Ge2Sn2S3Te (Amm2)

Ge2Sn2S3Te was derived from Pb2Sn2S3Te (Amm2; itself made from PbS by substitution) by replacing Pb by Ge.

Structure relaxed by rVV10 in a DFT program. Also run on that structure: the hybrid HSE06. Relaxed separately: r2SCAN+rVV10.

Computing times, on virtual CPUs of a shared AMD EPYC server
Method | k-points | One run
rVV10 | 5×10×10 | 98 s on 1 CPU
r2SCAN+rVV10 | 5×10×10 | 64 s on 1 CPU
HSE06 | 3×6×6 | 42 s on 4 CPUs
r2SCANh | 3×6×6 | 51 s on 4 CPUs
One run is the wall time to compute the 8-atom cell from scratch, at fixed geometry with those k-points, plus any analysis of its bands, orbitals and charges, which differs between methods.

A machine-learned potential finds that this structure, once disturbed, distorts and gains at least 63 meV per atom. Spin-orbit coupling is left out of the properties listed below, though the crystal holds Te. The formation energy's elemental references include the S8 molecule. The geometry comes from the rVV10 functional, which tends to make lattice constants too large, by up to about 3%.

The crystal is orthorhombic (Amm2). Its primitive cell in extended XYZ format, in Å:
8
Lattice="8.416 0 0 0 2.0936 5.8309 0 -2.0936 5.8309" pbc="T T T"
S 4.208 0 3.893
S 6.306 0 7.5
S 2.11 0 7.5
Sn 6.121 0 10.13
Sn 2.295 0 10.13
Te 0 0 4.358
Ge 4.208 0 1.522
Ge 0 0 1.614

Sn has 3 S at 2.64 to 2.86 and 2 Te at 3.11 Å.

Property | rVV10 | HSE06 | r2SCAN+rVV10
Band gap (eV) | 0.53 | 0.89 | 0.48
Formation energy (eV/atom) | −0.337 | n/a | −0.252
Volume per atom (Å³) | 25.68 | n/a | 24.12
Harmonic-mean electron mass (m_e) | n/a | n/a | 0.286
Harmonic-mean hole mass (m_e) | n/a | n/a | 0.31
Highest TO phonon at Γ (cm⁻¹) | 278 | n/a | 298

In rVV10 the gap is indirect; the conduction edge is mainly Ge p and Sn p.

The polar vibrations of monochalcogenides of Ge, Sn or Pb are sensitive to the pseudopotential, the basis and, with a narrow gap or none, the k-mesh. Under one functional, two programs can differ on them by tens of cm⁻¹, and even on whether the cell is stable, so a difference between methods needn't come from the functional. At 0 K, rVV10 finds it unstable, with imaginary vibration at the zone centre (down to 144i cm⁻¹).